Magnetic moments of Cs2VGe3O9 (P63/m)

The starting structure is that of Cs2TiGe3O9 (P63/m), with Ti replaced by V.

VASP relaxed the atoms and the lattice in PBE+U, with PBE PAW potentials (O, V_pv, Ge_d, Cs_sv), a 520 eV cutoff, Gaussian smearing of 0.05 eV, U = 3.25 eV on V d and 4×4×2 k-points along the computed cell's own vectors. r2SCAN was run once at that geometry, with no U, from the same starting spins. The spins are collinear and spin–orbit coupling is left out, so no moment has an orbital part. An atom's moment is the part within a sphere round it, so the atoms' moments needn't add up to the cell's. In a test, such moments on V to Ni lay typically 0.2 to 0.4 μB from measured ordered moments. In a test, a search of spin orders like the one below ended with antiparallel spins for three in four known antiferromagnets, and with parallel ones for seven in eight ferromagnets.

Computing times, on virtual CPUs of a shared server
Method | k-points | Work | Runs | Total CPU time
PBE+U (VASP) | 4×4×2 | 1 cell of 30 atoms, relaxed | 5 | 2.6 h
r2SCAN (VASP) | 4×4×2 | 1 cell of 30 atoms, fixed geometry | 1 | 73 min
A total includes any relaxation, mostly from another method's geometry, and further runs for band edges, spin states, other properties or references, whose cells and meshes can differ.

The PBE+U formation energy is against the pure elements, each relaxed by the same method but with no U on V. It includes the fitted corrections of Wang et al. (2021) that the Materials Project uses: −0.687 eV for each O and −1.700 eV for each V. In a test on known compounds, such values lay typically 0.05 eV per atom from measured enthalpies, and over 0.18 in one case of ten. It doesn't show whether the crystal is stable against other compounds.

The crystal is hexagonal (P63/m). Its 30-atom cell in JSON:
{"lattice_angstrom": [[7.2927, 0.0, 0.0], [-3.6463, 6.3157, 0.0], [0.0, 0.0, 10.4763]], "species": ["O", "O", "O", "O", "O", "O", "O", "O", "O", "O", "O", "O", "O", "O", "O", "O", "O", "O", "V", "V", "Ge", "Ge", "Ge", "Ge", "Ge", "Ge", "Cs", "Cs", "Cs", "Cs"], "fractional": [[0.2026, 0.9616, 0.8955], [0.2409, 0.2026, 0.3955], [0.9616, 0.7591, 0.3955], [0.0384, 0.2409, 0.8955], [0.7591, 0.7974, 0.8955], [0.7974, 0.0384, 0.3955], [0.7974, 0.0384, 0.1045], [0.7591, 0.7974, 0.6045], [0.0384, 0.2409, 0.6045], [0.9616, 0.7591, 0.1045], [0.2409, 0.2026, 0.1045], [0.2026, 0.9616, 0.6045], [0.0695, 0.5732, 0.75], [0.4963, 0.0695, 0.25], [0.5732, 0.5037, 0.25], [0.4268, 0.4963, 0.75], [0.5037, 0.9305, 0.75], [0.9305, 0.4268, 0.25], [0.0, 0.0, 0.0], [0.0, 0.0, 0.5], [0.8573, 0.6323, 0.25], [0.775, 0.1427, 0.25], [0.3677, 0.225, 0.25], [0.225, 0.8573, 0.75], [0.6323, 0.775, 0.75], [0.1427, 0.3677, 0.75], [0.6667, 0.3333, 0.9413], [0.3333, 0.6667, 0.4413], [0.3333, 0.6667, 0.0587], [0.6667, 0.3333, 0.5587]]}

Spin moments in μB, in the same order of atoms:
PBE+U: −0.01 0.01 0.01 −0.01 −0.01 0.01 −0.01 0.01 0.01 −0.01 −0.01 0.01 0.00 0.00 0.00 0.00 0.00 0.00 1.01 −1.01 0.00 0.00 0.00 0.00 0.00 0.00 0.00 0.00 0.00 0.00
r2SCAN: 0.01 −0.01 −0.01 0.01 0.01 −0.01 0.01 −0.01 −0.01 0.01 0.01 −0.01 0.00 0.00 0.00 0.00 0.00 0.00 −0.98 0.98 0.00 0.00 0.00 0.00 0.00 0.00 0.00 0.00 0.00 0.00

Net spin moment of the 30-atom cell: PBE+U gives 0.00 μB, r2SCAN gives 0.03 μB
Formation energy: PBE+U gives −2.218 eV/atom
Volume: PBE+U gives 16.08 Å³ per atom

In PBE+U the state given has antiparallel spins that cancel, and a gap at the computed k-points. Its spins started with sizes of 3 μB on V. The crystal was first relaxed from a start with parallel spins, and one other pattern of signs was then tried at that geometry. That lay 6 meV per atom of V below the first state, so it was relaxed in its turn and is the one given. The first had parallel spins, with a net moment of 2.00 μB for this cell. So small a difference leaves the true order open. The relaxation kept the symmetry of the atoms and their starting spins. Any distortions of under 0.02 Å were then averaged out.